Computed properties of Ga5AlSb5As (P3m1)

This crystal was derived from Ga5AlN5As (P3m1; itself made from GaN by substitution) by replacing N by Sb.

How was it computed?
r2SCAN: meta-GGA DFT (our DFT code), gave the structure
HSE06: hybrid DFT (our DFT code), relaxed for itself

Computing times, on virtual CPUs of a shared AMD EPYC server
Method | k-points | One run
r2SCAN (our DFT code) | 7×7×1 | 55 s on 1 CPU
r2SCAN+rVV10 (VASP) | 7×7×1 | not given
MS0 (VASP) | 7×7×1 | not given
MN12-SX (VASP) | 4×4×1 | not given
HSE06 (our DFT code) | 4×4×1 | 47 s on 2 CPUs
HSE06 (VASP) | 4×4×1 | not given
One run is the wall time to compute the 12-atom cell from scratch, at fixed geometry with those k-points, plus any analysis of its bands, orbitals and charges, which differs between methods. Semilocal runs correct the energies, forces and stresses of HSE06 (our DFT code) and HSE06 (VASP) for a coarse k-mesh, and a single run's time leaves them out.

An atom moved by 0.9 Å as the cell relaxed, so its bonds may not be those that it was built with. Spin-orbit coupling is left out of the properties listed below, though the crystal holds Sb. For the thermal conductivity, force constants were fitted to randomly displaced supercells, with k-meshes of their own, for the phonons' Boltzmann equation with three-phonon, four-phonon and isotope scattering. The crystal is perfect, ordered and at its 0 K volume, and conduction and scattering by electrons are left out. With r2SCAN or PBEsol, half of about 90 measured crystals came within a fifth and nine in ten within a factor of 2, not counting the softest and most anharmonic, for which no value is given. Where a gap was too narrow for Born charges, long-range dipole forces are left out, which in tests changed a value by up to about 10%. A random alloy can conduct several times less than an ordered one, and tens of times less if its masses differ widely. A learned potential lacks long-range dipole forces, and is typically 10 to 25% from DFT. The HSE06 k-mesh is coarse, which can put its gap about 0.1 eV off.

What does the calculation predict?
Property | Method and value
Band gap (eV) | r2SCAN gives 0.28, HSE06 gives 0.53
Formation energy (eV/atom) | r2SCAN gives −0.259, HSE06 gives −0.279
Volume per atom (Å³) | r2SCAN gives 27.80, HSE06 gives 27.89
Mean lattice thermal conductivity at 300 K (W/(m K)) | r2SCAN gives 22.7

The r2SCAN gap is so narrow that the bands may be crossed or inverted. Local-orbital LDA in the program SIESTA disagrees on the band gap, giving 0.00 eV. PBEsol+D3 in the program GPAW disagrees on the band gap, giving 0.00 eV.

What is known of its stability?
At 0 K, r2SCAN finds no imaginary vibration at the zone centre.

Where are the atoms?
The crystal is trigonal (P3m1). Its primitive cell in extended XYZ format, in Å:
12
Lattice="4.269 0 0 -2.1345 3.6971 0 0 0 21.1351" pbc="T T T"
Sb 0 0 6.218
Sb 2.135 1.232 2.638
Sb 2.135 1.232 9.795
Sb 0 0 20.195
Sb 2.135 1.232 16.61
Al 2.135 1.232 13.925
Ga 0 0 3.558
Ga 2.135 1.232 7.137
Ga 0 0 10.727
Ga 0 0 17.538
Ga 2.135 1.232 21.113
As 0 0 13.209